Crystal record: HfZrTa2N2 (Imma)

HfZrTa2N2 was built from ZrTaN (P4/nmm) by replacing 50% of the Zr by Hf in an ordered pattern.

Structure relaxed by r2SCAN in a DFT program. Relaxed separately: the hybrid HSE06, PBEsol and the machine-learned potential PET-OMat-S.

Computing times, on virtual CPUs of a shared AMD EPYC server
Method | k-points | One run
r2SCAN | 7×7×7 | 2 min on 1 CPU
PBEsol | 7×7×7 | 76 s on 1 CPU
r2SCAN+SOC | 7×7×7 | 2.1 min on 2 CPUs
HSE06 | 7×7×7 | 75 s on 12 CPUs
HSEsol | 7×7×7 | 73 s on 12 CPUs
PET-OMat-S | n/a | under 1 s on 1 CPU
One run is the wall time to compute the 12-atom cell from scratch, at fixed geometry with those k-points, plus any analysis of its bands, orbitals and charges, which differs between methods.

HSE06 tends to make a metal's bands too wide and its moments too large, so a GGA is often nearer to measurement. The density of states is a broadened average over interpolated bands, and can be 20% or more from the value at the Fermi level itself.

The crystal is orthorhombic, Imma (No. 74), with a = 4.700 Å, b = 4.700 Å, c = 15.516 Å. Its sites are N 4e (0, 1/4, 0.5701), 4e (0, 1/4, 0.0680); Hf 4e (0, 3/4, 0.0726); Zr 4e (0, 1/4, 0.4274); Ta 4e (0, 1/4, 0.7063), 4e (0, 1/4, 0.2056).

Property | r2SCAN | HSE06 | PBEsol | PET-OMat-S
Formation energy (eV/atom) | −1.250 | −1.203 | −1.233 | −1.174
Volume per atom (Å³) | 14.28 | 14.23 | 14.01 | 14.38
Bulk modulus (GPa) | n/a | n/a | 235 | 207
Density of states within 0.4 eV of E_F (states/eV per atom) | 0.43 | 0.33 | 0.44 | n/a
Shear modulus (GPa) | n/a | n/a | 108 | 102
Debye temperature from elasticity (K) | n/a | n/a | 396 | 386

It has no band gap in r2SCAN. It has none in HSE06 or HSEsol either.

At 0 K, r2SCAN finds no imaginary vibration at the zone centre.